Relaxed structures from a DFT study of interstitial Cu in Al2O3 (R-3c)

They can include metastable forms and reference structures, such as a clean host or a free molecule. Learned potentials proposed many of the starting structures, and made any amorphous part.

A periodic cell (Al32CuO48, charge -2, net moment 1 μB), relaxed in HSE06:
81
Lattice="-4.7595 -8.2436 0 -9.5189 0 0 -4.7595 -2.7479 -8.6638" pbc="T T T"
Al -14.292 -8.229 -8.431
Al -11.888 -4.136 -8.387
Al -9.535 -8.235 -8.331
Al -7.007 -4.092 -8.185
O -6.231 -5.827 -7.817
O -11.186 -10.569 -7.745
O -13.409 -9.566 -7.579
O -15.937 -8.428 -7.568
O -11.192 -8.229 -7.564
O -13.52 -6.762 -7.584
O -10.931 -5.467 -7.559
O -13.544 -4.241 -7.615
O -8.609 -9.628 -7.531
O -8.793 -6.757 -7.55
O -8.75 -4.211 -7.529
O -11.189 -2.655 -7.533
Al -7.163 -6.963 -6.735
Al -11.888 -6.806 -6.706
Al -4.844 -2.771 -6.733
Al -9.53 -2.713 -6.721
O -6.187 -4.041 -6.519
Al -14.395 -5.526 -6.436
Al -11.916 -9.521 -6.329
Al -16.691 -9.657 -6.208
Al -9.524 -5.501 -6.225
O -15.286 -7.048 -5.457
O -15.036 -9.745 -5.375
O -10.295 -9.718 -5.414
O -7.908 -8.183 -5.392
O -12.637 -8.109 -5.389
O -10.382 -6.904 -5.394
O -7.888 -5.665 -5.404
O -12.4 -5.619 -5.411
O -10.218 -3.994 -5.383
O -12.854 -2.759 -5.387
O -8.107 -2.626 -5.44
Al -7.093 -4.037 -4.984
Al -14.282 -8.259 -4.549
Al -9.52 -8.252 -4.547
Al -11.903 -4.103 -4.545
Cu -5.128 -4.861 -4.371
Al -7.131 -6.87 -4.059
Al -11.868 -6.84 -4.086
Al -9.496 -2.745 -4.063
Al -4.89 -2.675 -3.978
O -8.541 -4.101 -3.278
O -6.21 -8.262 -3.204
O -10.972 -8.207 -3.214
O -13.511 -6.988 -3.193
O -8.787 -6.972 -3.238
O -11.128 -5.374 -3.223
O -11.139 -2.83 -3.208
O -8.796 -1.246 -3.207
O -4.041 -1.234 -3.219
O -3.737 -4.102 -3.092
O -6.398 -5.58 -2.977
O -6.374 -2.676 -2.97
Al -9.472 -5.465 -2.432
Al -2.398 -1.364 -2.319
Al -7.161 -1.28 -2.318
Al -4.689 -5.536 -2.211
Al -7.09 -4.076 -2.006
Al -14.292 -8.24 -1.899
Al -9.514 -8.213 -1.896
Al -11.859 -4.103 -1.877
O -7.872 -8.307 -1.107
O -10.25 -6.749 -1.062
O -8.071 -5.447 -1.083
O -10.191 -4.255 -1.143
O -3.106 -2.608 -1.069
O -12.632 -8.335 -1.045
O -5.411 -6.753 -1.012
O -12.77 -5.488 -0.999
O -5.453 -4.224 -1.025
O -7.863 -2.624 -1.038
O -10.438 -1.352 -1.017
O -5.656 -1.291 -0.971
Al -7.157 -6.806 -0.332
Al -9.503 -2.778 -0.299
Al -11.886 -6.879 -0.185
Al -4.719 -2.711 -0.218

A periodic cell (Al32CuO48, net moment 1 μB), relaxed in HSE06:
81
Lattice="-4.7595 -8.2436 0 -9.5189 0 0 -4.7595 -2.7479 -8.6638" pbc="T T T"
Al -9.534 -8.264 -8.439
Al -11.911 -4.125 -8.432
Al -7.136 -4.132 -8.429
Al -14.279 -8.247 -8.315
O -13.355 -9.628 -7.572
O -8.605 -9.625 -7.58
O -15.939 -8.369 -7.56
O -11.177 -8.364 -7.588
O -13.557 -6.751 -7.565
O -8.789 -6.769 -7.626
O -10.992 -5.526 -7.626
O -6.211 -5.502 -7.593
O -13.554 -4.236 -7.581
O -8.81 -4.24 -7.628
O -11.186 -2.643 -7.574
O -6.408 -2.643 -7.589
Al -9.52 -2.756 -6.752
Al -11.91 -6.881 -6.737
Al -7.138 -6.874 -6.745
Al -4.76 -2.752 -6.744
Al -9.547 -5.527 -6.449
Al -11.886 -9.611 -6.268
Al -14.283 -5.488 -6.258
Al -16.662 -9.626 -6.248
O -10.445 -6.897 -5.459
O -7.813 -5.569 -5.516
O -10.303 -4.012 -5.501
O -8.062 -2.726 -5.468
O -15.005 -9.721 -5.412
O -10.234 -9.73 -5.434
O -12.636 -8.132 -5.423
O -7.867 -8.127 -5.434
O -15.203 -6.867 -5.419
O -12.631 -5.618 -5.43
O -5.468 -3.999 -5.428
O -12.815 -2.753 -5.418
Al -9.509 -8.267 -4.566
Al -14.282 -8.22 -4.575
Al -11.923 -4.139 -4.561
Al -7.075 -4.02 -4.561
Cu -9.263 -5.24 -4.216
Al -11.933 -6.897 -4.086
Al -7.123 -6.894 -4.073
Al -4.716 -2.745 -4.101
Al -9.511 -2.646 -4.085
O -10.973 -8.251 -3.256
O -6.206 -8.266 -3.254
O -13.589 -6.972 -3.261
O -6.435 -5.369 -3.26
O -11.156 -2.885 -3.259
O -6.295 -2.804 -3.25
O -8.778 -1.187 -3.261
O -8.708 -7.199 -3.196
O -11.379 -5.438 -3.17
O -3.865 -4.116 -3.248
O -8.405 -3.745 -3.224
O -4.005 -1.326 -3.244
Al -4.779 -5.493 -2.421
Al -7.135 -1.388 -2.427
Al -2.366 -1.395 -2.417
Al -9.643 -5.615 -2.145
Al -9.495 -8.318 -1.927
Al -14.278 -8.241 -1.934
Al -11.938 -4.141 -1.922
Al -7.167 -4.118 -1.921
O -12.633 -8.359 -1.085
O -7.856 -8.393 -1.059
O -5.511 -6.769 -1.093
O -12.854 -5.51 -1.056
O -5.511 -4.253 -1.099
O -3.106 -2.654 -1.095
O -7.861 -2.625 -1.052
O -10.436 -1.391 -1.099
O -5.691 -1.385 -1.089
O -10.261 -6.846 -1.006
O -8.088 -5.497 -1.032
O -10.295 -4.27 -1.019
Al -4.767 -2.765 -0.324
Al -11.931 -6.892 -0.219
Al -7.147 -6.888 -0.241
Al -9.523 -2.752 -0.243

A periodic cell (Al32CuO48, charge -3), relaxed in HSE06:
81
Lattice="-4.7595 -8.2436 0 -9.5189 0 0 -4.7595 -2.7479 -8.6638" pbc="T T T"
Al -14.313 -8.236 -8.353
Al -11.893 -4.123 -8.42
Al -9.494 -8.257 -8.304
Al -7.033 -4.057 -8.193
O -11.238 -10.557 -7.797
O -6.247 -5.782 -7.824
O -15.955 -8.404 -7.568
O -11.178 -8.213 -7.59
O -13.543 -6.706 -7.576
O -8.8 -6.746 -7.57
O -10.97 -5.455 -7.56
O -13.558 -4.212 -7.627
O -8.788 -4.203 -7.569
O -11.171 -2.658 -7.561
O -13.472 -9.564 -7.49
O -8.576 -9.639 -7.499
Al -7.166 -6.92 -6.7
Al -11.922 -6.811 -6.716
Al -4.86 -2.778 -6.685
Al -9.536 -2.717 -6.707
O -6.252 -4.032 -6.485
Al -11.938 -9.535 -6.393
Al -14.403 -5.439 -6.447
Al -9.55 -5.49 -6.259
Al -16.659 -9.613 -6.22
O -15.172 -6.946 -5.536
O -7.954 -5.658 -5.454
O -15.016 -9.728 -5.37
O -10.277 -9.686 -5.447
O -12.628 -8.11 -5.407
O -7.872 -8.143 -5.429
O -10.434 -6.866 -5.409
O -12.563 -5.61 -5.395
O -10.234 -4.001 -5.391
O -12.726 -2.689 -5.355
O -8.096 -2.67 -5.405
Al -7.092 -4.097 -4.886
Al -14.285 -8.235 -4.575
Al -9.468 -8.202 -4.576
Al -11.893 -4.093 -4.541
Cu -5.12 -4.909 -4.302
Al -11.867 -6.861 -4.092
Al -9.481 -2.751 -4.064
Al -4.745 -2.68 -4.075
Al -7.017 -6.616 -3.918
O -8.811 -6.945 -3.256
O -4.014 -1.218 -3.253
O -10.956 -8.238 -3.247
O -6.16 -8.242 -3.242
O -13.477 -7.021 -3.201
O -11.148 -5.381 -3.249
O -8.561 -4.139 -3.241
O -11.111 -2.822 -3.209
O -6.379 -2.798 -3.155
O -8.755 -1.273 -3.217
O -3.713 -4.062 -3.135
Al -9.527 -5.476 -2.372
Al -7.099 -1.364 -2.384
Al -2.368 -1.34 -2.354
O -6.663 -5.932 -2.289
Al -4.773 -5.597 -2.198
Al -7.122 -4.143 -1.963
Al -14.212 -8.291 -1.913
Al -9.512 -8.212 -1.933
Al -11.896 -4.088 -1.882
O -12.569 -8.381 -1.071
O -7.867 -8.298 -1.148
O -10.285 -6.776 -1.076
O -10.266 -4.239 -1.143
O -7.852 -2.64 -1.074
O -3.112 -2.585 -1.094
O -5.648 -1.353 -1.056
O -12.765 -5.47 -1.014
O -5.452 -4.217 -1.031
O -10.424 -1.357 -1.047
O -5.186 -6.865 -0.899
O -8.246 -5.381 -0.911
Al -7.046 -6.752 -0.576
Al -9.523 -2.797 -0.318
Al -11.898 -6.884 -0.199
Al -4.71 -2.722 -0.238

A periodic cell (Al32CuO48, net moment 1 μB), relaxed in HSE06:
81
Lattice="-4.7595 -8.2436 0 -9.5189 0 0 -4.7595 -2.7479 -8.6638" pbc="T T T"
Al -14.28 -8.247 -8.428
Al -11.885 -4.117 -8.428
Al -7.133 -4.101 -8.406
Al -9.519 -8.237 -8.318
O -6.225 -5.591 -7.718
O -13.372 -9.595 -7.571
O -15.926 -8.359 -7.564
O -11.177 -8.328 -7.551
O -13.521 -6.756 -7.625
O -10.968 -5.478 -7.57
O -13.546 -4.227 -7.646
O -8.78 -4.214 -7.552
O -11.177 -2.635 -7.567
O -6.433 -2.558 -7.644
O -8.597 -9.62 -7.536
O -8.796 -6.741 -7.547
Al -11.891 -6.851 -6.725
Al -7.147 -6.875 -6.733
Al -4.795 -2.751 -6.74
Al -9.529 -2.725 -6.73
Al -14.299 -5.516 -6.51
Al -11.908 -9.591 -6.261
Al -16.674 -9.62 -6.23
Al -9.526 -5.477 -6.235
O -5.787 -4.041 -5.877
O -15.026 -9.715 -5.404
O -10.263 -9.732 -5.392
O -12.637 -8.111 -5.403
O -7.879 -8.129 -5.397
O -15.195 -6.878 -5.448
O -10.444 -6.862 -5.406
O -12.61 -5.595 -5.438
O -7.882 -5.618 -5.393
O -10.25 -3.992 -5.402
O -12.842 -2.752 -5.39
O -8.102 -2.69 -5.416
Al -14.284 -8.24 -4.568
Al -9.538 -8.235 -4.566
Al -7.185 -4.055 -4.645
Al -11.886 -4.094 -4.535
Cu -4.987 -5.063 -4.351
Al -11.89 -6.86 -4.079
Al -7.184 -6.878 -4.064
Al -9.524 -2.718 -4.081
Al -4.743 -2.689 -3.984
O -8.597 -4.105 -3.268
O -10.98 -8.237 -3.24
O -6.211 -8.225 -3.247
O -13.528 -6.97 -3.202
O -8.823 -6.978 -3.243
O -11.161 -5.377 -3.247
O -11.131 -2.818 -3.226
O -6.449 -2.827 -3.227
O -8.794 -1.234 -3.243
O -4.022 -1.218 -3.224
O -6.503 -5.492 -3.075
O -3.706 -4.018 -3.048
Al -9.512 -5.486 -2.42
Al -7.151 -1.349 -2.397
Al -2.37 -1.35 -2.389
Al -4.714 -5.506 -2.185
Al -14.27 -8.23 -1.919
Al -9.522 -8.224 -1.91
Al -11.858 -4.093 -1.858
Al -7.138 -4.121 -1.931
O -12.618 -8.345 -1.073
O -7.868 -8.33 -1.087
O -10.256 -6.752 -1.072
O -8.077 -5.484 -1.064
O -10.216 -4.241 -1.109
O -7.857 -2.629 -1.099
O -5.673 -1.363 -1.069
O -10.437 -1.346 -1.095
O -5.449 -6.759 -1.016
O -12.794 -5.481 -0.994
O -5.489 -4.228 -1.028
O -3.095 -2.591 -1.043
Al -9.511 -2.736 -0.346
Al -11.887 -6.875 -0.204
Al -7.146 -6.851 -0.243
Al -4.747 -2.729 -0.216

A periodic cell (Al32CuO48, charge +3, net moment 2 μB), relaxed in DD-RSH-CAM:
81
Lattice="-4.7595 -8.2436 0 -9.5189 0 0 -4.7595 -2.7479 -8.6638" pbc="T T T"
Al -9.515 -8.262 -8.438
Al -11.914 -4.118 -8.438
Al -7.126 -4.112 -8.438
Al -14.278 -8.244 -8.24
O -8.756 -6.752 -7.658
O -10.989 -5.53 -7.658
O -8.811 -4.206 -7.657
O -8.587 -9.616 -7.581
O -11.148 -8.337 -7.553
O -6.242 -5.489 -7.554
O -13.551 -4.243 -7.582
O -11.165 -2.663 -7.555
O -6.418 -2.629 -7.582
O -13.33 -9.609 -7.538
O -15.932 -8.383 -7.538
O -13.572 -6.741 -7.538
Al -11.929 -6.866 -6.762
Al -7.129 -6.9 -6.761
Al -9.499 -2.725 -6.762
Al -4.759 -2.75 -6.762
Al -9.52 -5.496 -6.625
Al -16.665 -9.624 -6.252
Al -11.889 -9.622 -6.251
Al -14.279 -5.488 -6.252
O -15.004 -9.762 -5.406
O -10.254 -9.753 -5.414
O -12.604 -8.119 -5.406
O -7.868 -8.105 -5.397
O -15.227 -6.858 -5.407
O -10.332 -6.821 -5.413
O -12.601 -5.626 -5.397
O -7.963 -5.542 -5.412
O -10.26 -4.133 -5.413
O -5.467 -4.009 -5.415
O -8.087 -2.764 -5.397
O -12.835 -2.733 -5.415
Al -9.509 -8.331 -4.59
Al -14.278 -8.245 -4.571
Al -11.979 -4.09 -4.589
Al -7.069 -4.071 -4.589
Cu -9.518 -5.497 -4.332
Al -11.968 -6.924 -4.074
Al -7.058 -6.905 -4.074
Al -9.528 -2.663 -4.073
Al -4.759 -2.75 -4.092
O -10.95 -8.23 -3.266
O -8.777 -6.862 -3.25
O -11.074 -5.453 -3.251
O -6.436 -5.369 -3.266
O -3.81 -4.136 -3.256
O -11.169 -2.89 -3.266
O -6.434 -2.876 -3.257
O -4.033 -1.233 -3.257
O -6.202 -8.262 -3.248
O -13.57 -6.986 -3.248
O -8.705 -4.173 -3.25
O -8.784 -1.241 -3.249
Al -4.758 -5.507 -2.411
Al -7.148 -1.373 -2.412
Al -2.372 -1.37 -2.411
Al -9.518 -5.499 -2.038
Al -9.538 -8.269 -1.901
Al -14.278 -8.245 -1.901
Al -11.908 -4.095 -1.902
Al -7.108 -4.129 -1.901
O -12.619 -8.366 -1.081
O -7.872 -8.332 -1.108
O -5.486 -6.751 -1.081
O -12.795 -5.506 -1.109
O -5.465 -4.254 -1.125
O -7.889 -2.657 -1.11
O -3.105 -2.612 -1.126
O -10.451 -1.378 -1.082
O -5.707 -1.386 -1.126
O -10.226 -6.789 -1.006
O -8.048 -5.464 -1.006
O -10.281 -4.243 -1.005
Al -4.759 -2.75 -0.423
Al -11.912 -6.882 -0.225
Al -7.123 -6.877 -0.225
Al -9.522 -2.732 -0.225

A periodic cell (Al32CuO48, charge +2, net moment 1 μB), relaxed in DD-RSH-CAM:
81
Lattice="-4.7595 -8.2436 0 -9.5189 0 0 -4.7595 -2.7479 -8.6638" pbc="T T T"
Al -9.519 -8.263 -8.442
Al -11.909 -4.117 -8.437
Al -7.127 -4.117 -8.441
Al -14.273 -8.245 -8.258
O -8.758 -6.758 -7.661
O -10.98 -5.524 -7.652
O -8.808 -4.216 -7.651
O -8.59 -9.619 -7.578
O -11.16 -8.359 -7.574
O -6.217 -5.49 -7.576
O -13.544 -4.24 -7.577
O -11.167 -2.656 -7.558
O -6.418 -2.638 -7.581
O -13.34 -9.621 -7.539
O -15.932 -8.374 -7.538
O -13.552 -6.745 -7.538
Al -7.123 -6.876 -6.752
Al -4.758 -2.753 -6.754
Al -11.901 -6.88 -6.744
Al -9.508 -2.743 -6.744
Al -9.508 -5.515 -6.592
Al -11.897 -9.628 -6.253
Al -14.268 -5.493 -6.25
Al -16.663 -9.621 -6.248
O -10.396 -6.883 -5.471
O -7.872 -5.569 -5.473
O -15.004 -9.763 -5.401
O -10.255 -9.757 -5.42
O -12.619 -8.132 -5.403
O -7.871 -8.112 -5.403
O -15.205 -6.872 -5.41
O -12.604 -5.621 -5.394
O -10.253 -4.106 -5.415
O -5.461 -4.009 -5.417
O -8.08 -2.769 -5.398
O -12.829 -2.736 -5.41
Al -14.278 -8.25 -4.57
Al -9.524 -8.314 -4.604
Al -11.962 -4.097 -4.571
Al -7.073 -4.091 -4.592
Cu -9.518 -5.497 -4.332
Al -11.963 -6.903 -4.071
Al -7.075 -6.898 -4.092
Al -9.512 -2.681 -4.059
Al -4.758 -2.744 -4.093
O -6.208 -8.258 -3.253
O -10.957 -8.226 -3.265
O -6.433 -5.374 -3.269
O -3.832 -4.123 -3.253
O -11.166 -2.882 -3.26
O -6.418 -2.863 -3.26
O -4.033 -1.232 -3.262
O -13.576 -6.985 -3.246
O -8.784 -6.889 -3.248
O -11.165 -5.426 -3.19
O -8.641 -4.112 -3.191
O -8.782 -1.237 -3.243
Al -4.769 -5.502 -2.413
Al -7.14 -1.367 -2.41
Al -2.374 -1.373 -2.416
Al -9.53 -5.48 -2.071
Al -9.529 -8.252 -1.919
Al -14.279 -8.242 -1.909
Al -11.914 -4.118 -1.911
Al -7.136 -4.115 -1.919
O -12.619 -8.356 -1.082
O -7.87 -8.339 -1.105
O -5.494 -6.755 -1.086
O -12.82 -5.505 -1.088
O -5.485 -4.25 -1.125
O -7.878 -2.636 -1.089
O -3.105 -2.62 -1.125
O -10.447 -1.376 -1.085
O -5.697 -1.374 -1.124
O -10.23 -6.779 -1.012
O -8.058 -5.471 -1.011
O -10.28 -4.237 -1.002
Al -4.764 -2.75 -0.405
Al -11.911 -6.878 -0.222
Al -7.129 -6.877 -0.226
Al -9.518 -2.731 -0.221

A periodic cell (Al32CuO48, charge +1), relaxed in DD-RSH-CAM:
81
Lattice="-4.7595 -8.2436 0 -9.5189 0 0 -4.7595 -2.7479 -8.6638" pbc="T T T"
Al -9.524 -8.258 -8.436
Al -11.909 -4.114 -8.436
Al -7.129 -4.121 -8.434
Al -14.279 -8.246 -8.301
O -8.598 -9.615 -7.577
O -11.172 -8.366 -7.586
O -13.552 -6.751 -7.551
O -8.777 -6.753 -7.635
O -10.984 -5.517 -7.637
O -6.207 -5.494 -7.586
O -13.545 -4.236 -7.576
O -8.806 -4.226 -7.634
O -11.178 -2.63 -7.585
O -6.415 -2.64 -7.575
O -13.35 -9.624 -7.55
O -15.936 -8.361 -7.549
Al -11.903 -6.886 -6.741
Al -7.129 -6.865 -6.742
Al -9.53 -2.746 -6.74
Al -4.758 -2.75 -6.744
Al -9.532 -5.502 -6.517
Al -14.27 -5.495 -6.25
Al -16.664 -9.614 -6.248
Al -11.9 -9.628 -6.25
O -10.437 -6.914 -5.477
O -7.816 -5.583 -5.485
O -10.297 -3.995 -5.485
O -15.005 -9.73 -5.406
O -10.254 -9.749 -5.415
O -12.628 -8.136 -5.409
O -7.872 -8.117 -5.403
O -15.195 -6.874 -5.407
O -12.612 -5.616 -5.405
O -5.466 -4.009 -5.416
O -8.074 -2.764 -5.402
O -12.831 -2.734 -5.414
Al -9.522 -8.289 -4.581
Al -14.275 -8.244 -4.569
Al -11.934 -4.1 -4.582
Al -7.089 -4.101 -4.584
Cu -9.479 -5.479 -4.33
Al -11.936 -6.888 -4.082
Al -7.097 -6.9 -4.083
Al -9.514 -2.698 -4.078
Al -4.755 -2.747 -4.094
O -10.963 -8.233 -3.26
O -6.429 -5.378 -3.261
O -3.838 -4.123 -3.255
O -11.165 -2.876 -3.259
O -6.405 -2.858 -3.257
O -4.029 -1.266 -3.254
O -6.203 -8.26 -3.248
O -13.566 -6.983 -3.249
O -8.746 -7.008 -3.183
O -11.207 -5.411 -3.187
O -8.601 -4.063 -3.173
O -8.781 -1.241 -3.248
Al -4.767 -5.5 -2.414
Al -7.136 -1.367 -2.414
Al -2.372 -1.381 -2.413
Al -9.529 -5.5 -2.143
Al -9.508 -8.254 -1.922
Al -14.278 -8.244 -1.919
Al -11.912 -4.128 -1.923
Al -7.142 -4.111 -1.922
O -12.624 -8.356 -1.087
O -7.861 -8.366 -1.077
O -5.495 -6.759 -1.087
O -12.83 -5.501 -1.079
O -5.489 -4.245 -1.114
O -7.867 -2.628 -1.077
O -3.103 -2.635 -1.112
O -10.441 -1.381 -1.087
O -5.689 -1.373 -1.113
O -10.238 -6.774 -1.029
O -8.062 -5.482 -1.029
O -10.268 -4.244 -1.027
Al -4.76 -2.75 -0.361
Al -11.913 -6.875 -0.227
Al -7.132 -6.881 -0.228
Al -9.517 -2.738 -0.228

A periodic cell (Al32CuO48, net moment 1 μB), relaxed in DD-RSH-CAM:
81
Lattice="-4.7595 -8.2436 0 -9.5189 0 0 -4.7595 -2.7479 -8.6638" pbc="T T T"
Al -14.281 -8.247 -8.432
Al -11.889 -4.117 -8.424
Al -7.137 -4.103 -8.411
Al -9.52 -8.241 -8.311
O -6.232 -5.598 -7.734
O -13.547 -4.233 -7.651
O -13.372 -9.593 -7.573
O -15.931 -8.364 -7.563
O -13.528 -6.76 -7.619
O -10.967 -5.478 -7.566
O -8.781 -4.22 -7.553
O -11.177 -2.631 -7.569
O -6.438 -2.557 -7.643
O -8.598 -9.619 -7.528
O -11.178 -8.326 -7.547
O -8.801 -6.743 -7.542
Al -7.151 -6.878 -6.733
Al -11.895 -6.847 -6.721
Al -4.799 -2.758 -6.729
Al -9.527 -2.726 -6.731
Al -14.316 -5.515 -6.533
Al -11.909 -9.583 -6.263
Al -16.678 -9.624 -6.226
Al -9.523 -5.477 -6.231
O -5.778 -4.077 -5.911
O -15.198 -6.875 -5.454
O -15.022 -9.718 -5.405
O -10.268 -9.732 -5.395
O -12.638 -8.104 -5.399
O -7.879 -8.125 -5.393
O -10.448 -6.862 -5.405
O -12.617 -5.588 -5.434
O -7.878 -5.615 -5.392
O -10.246 -3.989 -5.404
O -12.835 -2.752 -5.386
O -8.092 -2.692 -5.42
Al -7.152 -4.048 -4.658
Al -14.29 -8.24 -4.574
Al -9.539 -8.238 -4.564
Al -11.877 -4.089 -4.532
Cu -4.926 -5.113 -4.363
Al -11.887 -6.857 -4.077
Al -7.186 -6.867 -4.059
Al -9.517 -2.719 -4.083
Al -4.755 -2.691 -3.958
O -11.149 -5.378 -3.252
O -8.588 -4.109 -3.274
O -10.979 -8.231 -3.237
O -6.212 -8.218 -3.249
O -13.537 -6.951 -3.205
O -8.82 -6.98 -3.24
O -11.13 -2.819 -3.228
O -6.467 -2.809 -3.199
O -8.801 -1.222 -3.243
O -4.026 -1.22 -3.214
O -6.477 -5.472 -3.09
O -3.697 -4.06 -3.046
Al -9.509 -5.484 -2.423
Al -7.158 -1.341 -2.39
Al -2.368 -1.347 -2.389
Al -4.716 -5.498 -2.169
Al -14.276 -8.224 -1.921
Al -9.524 -8.224 -1.905
Al -11.86 -4.098 -1.859
Al -7.14 -4.112 -1.939
O -12.623 -8.344 -1.075
O -7.868 -8.331 -1.088
O -10.254 -6.748 -1.068
O -8.075 -5.484 -1.069
O -10.216 -4.241 -1.117
O -7.868 -2.622 -1.096
O -5.68 -1.359 -1.059
O -10.441 -1.346 -1.101
O -5.456 -6.752 -1.02
O -12.797 -5.488 -0.99
O -5.486 -4.224 -1.03
O -3.1 -2.591 -1.049
Al -9.516 -2.736 -0.353
Al -11.888 -6.877 -0.2
Al -7.148 -6.854 -0.24
Al -4.75 -2.727 -0.213

A periodic cell (Al32CuO48, charge -1), relaxed in DD-RSH-CAM:
81
Lattice="-4.7595 -8.2436 0 -9.5189 0 0 -4.7595 -2.7479 -8.6638" pbc="T T T"
Al -14.29 -8.242 -8.434
Al -11.883 -4.127 -8.405
Al -9.542 -8.225 -8.306
Al -6.994 -4.101 -8.147
O -6.225 -5.808 -7.822
O -11.203 -10.6 -7.725
O -13.402 -9.568 -7.571
O -13.519 -6.754 -7.609
O -13.536 -4.237 -7.623
O -8.603 -9.616 -7.522
O -15.93 -8.408 -7.55
O -11.189 -8.239 -7.535
O -8.798 -6.749 -7.528
O -10.948 -5.456 -7.54
O -8.743 -4.213 -7.526
O -11.184 -2.646 -7.544
Al -4.838 -2.735 -6.756
Al -7.161 -6.948 -6.725
Al -11.903 -6.801 -6.703
Al -9.525 -2.711 -6.72
Al -14.386 -5.508 -6.547
O -6.104 -4.068 -6.465
Al -11.919 -9.52 -6.317
Al -16.68 -9.653 -6.208
Al -9.515 -5.491 -6.218
O -15.021 -9.729 -5.38
O -10.284 -9.744 -5.414
O -7.877 -8.153 -5.386
O -12.643 -8.098 -5.384
O -15.207 -6.897 -5.427
O -10.435 -6.868 -5.383
O -12.59 -5.595 -5.393
O -7.868 -5.647 -5.394
O -10.226 -3.991 -5.387
O -12.843 -2.764 -5.379
O -8.083 -2.653 -5.435
Al -7.041 -4.036 -4.921
Al -14.286 -8.251 -4.545
Al -9.53 -8.256 -4.548
Al -11.878 -4.093 -4.53
Cu -5.016 -5.029 -4.424
Al -11.886 -6.852 -4.07
Al -9.489 -2.745 -4.062
Al -7.157 -6.858 -4.026
Al -4.814 -2.73 -3.97
O -8.557 -4.11 -3.265
O -10.978 -8.223 -3.223
O -6.206 -8.245 -3.218
O -13.533 -6.953 -3.2
O -8.809 -6.973 -3.244
O -11.147 -5.376 -3.245
O -11.14 -2.833 -3.21
O -8.796 -1.235 -3.215
O -4.045 -1.24 -3.225
O -3.747 -4.103 -3.075
O -6.401 -2.751 -3.079
O -6.403 -5.551 -2.98
Al -9.493 -5.47 -2.431
Al -2.401 -1.357 -2.311
Al -7.149 -1.322 -2.349
Al -4.713 -5.516 -2.166
Al -7.109 -4.1 -1.993
Al -14.283 -8.233 -1.9
Al -9.523 -8.218 -1.9
Al -11.875 -4.099 -1.87
O -12.624 -8.34 -1.056
O -7.882 -8.302 -1.125
O -10.259 -6.752 -1.061
O -8.079 -5.463 -1.075
O -10.204 -4.265 -1.15
O -7.858 -2.625 -1.07
O -3.107 -2.61 -1.07
O -5.422 -6.75 -1
O -12.782 -5.486 -0.988
O -5.464 -4.216 -1.01
O -10.439 -1.346 -1.027
O -5.668 -1.327 -1.009
Al -9.505 -2.782 -0.365
Al -7.165 -6.83 -0.323
Al -11.888 -6.874 -0.185
Al -4.713 -2.71 -0.213

A periodic cell (Al32CuO48, charge -2, net moment 1 μB), relaxed in DD-RSH-CAM:
81
Lattice="-4.7595 -8.2436 0 -9.5189 0 0 -4.7595 -2.7479 -8.6638" pbc="T T T"
Al -14.295 -8.233 -8.426
Al -11.885 -4.137 -8.385
Al -9.546 -8.226 -8.327
Al -7.008 -4.081 -8.188
O -6.24 -5.828 -7.812
O -11.2 -10.552 -7.75
O -13.413 -9.561 -7.573
O -15.942 -8.429 -7.565
O -13.525 -6.756 -7.58
O -13.546 -4.237 -7.632
O -8.611 -9.621 -7.534
O -11.192 -8.215 -7.545
O -8.795 -6.757 -7.545
O -10.93 -5.464 -7.548
O -8.744 -4.212 -7.532
O -11.193 -2.652 -7.531
Al -4.835 -2.75 -6.755
Al -7.173 -6.982 -6.727
Al -11.895 -6.793 -6.686
Al -9.529 -2.711 -6.716
O -6.162 -4.026 -6.558
Al -14.443 -5.518 -6.51
Al -11.918 -9.507 -6.335
Al -16.69 -9.666 -6.204
Al -9.52 -5.505 -6.221
O -8.095 -2.638 -5.453
O -15.029 -9.751 -5.371
O -10.295 -9.724 -5.414
O -7.913 -8.192 -5.395
O -12.637 -8.104 -5.384
O -15.31 -7.051 -5.432
O -10.368 -6.908 -5.387
O -7.875 -5.655 -5.413
O -12.361 -5.618 -5.367
O -10.203 -3.992 -5.38
O -12.855 -2.77 -5.396
Al -7.05 -4.045 -5.048
Al -14.284 -8.26 -4.551
Al -9.517 -8.254 -4.545
Al -11.886 -4.097 -4.538
Cu -5.071 -4.894 -4.423
Al -11.86 -6.834 -4.07
Al -9.485 -2.754 -4.06
Al -7.128 -6.869 -4.044
Al -4.92 -2.677 -3.97
O -6.21 -8.267 -3.196
O -10.972 -8.208 -3.204
O -13.522 -6.981 -3.199
O -8.783 -6.971 -3.233
O -11.116 -5.376 -3.2
O -8.555 -4.093 -3.239
O -11.142 -2.837 -3.21
O -8.797 -1.245 -3.207
O -4.051 -1.235 -3.222
O -3.739 -4.129 -3.1
O -6.387 -5.565 -2.988
O -6.357 -2.676 -2.935
Al -9.469 -5.462 -2.418
Al -2.408 -1.37 -2.32
Al -7.166 -1.28 -2.312
Al -4.7 -5.532 -2.205
Al -7.094 -4.076 -2.014
Al -14.296 -8.238 -1.904
Al -9.52 -8.212 -1.891
Al -11.866 -4.115 -1.884
O -12.634 -8.333 -1.05
O -7.878 -8.309 -1.116
O -8.073 -5.452 -1.077
O -10.198 -4.259 -1.129
O -3.113 -2.617 -1.085
O -10.25 -6.751 -1.05
O -5.419 -6.749 -1.016
O -12.778 -5.494 -1.001
O -5.453 -4.228 -1.017
O -7.865 -2.618 -1.037
O -10.448 -1.352 -1.016
O -5.659 -1.287 -0.959
Al -7.162 -6.812 -0.342
Al -9.504 -2.779 -0.325
Al -11.889 -6.875 -0.183
Al -4.718 -2.711 -0.219
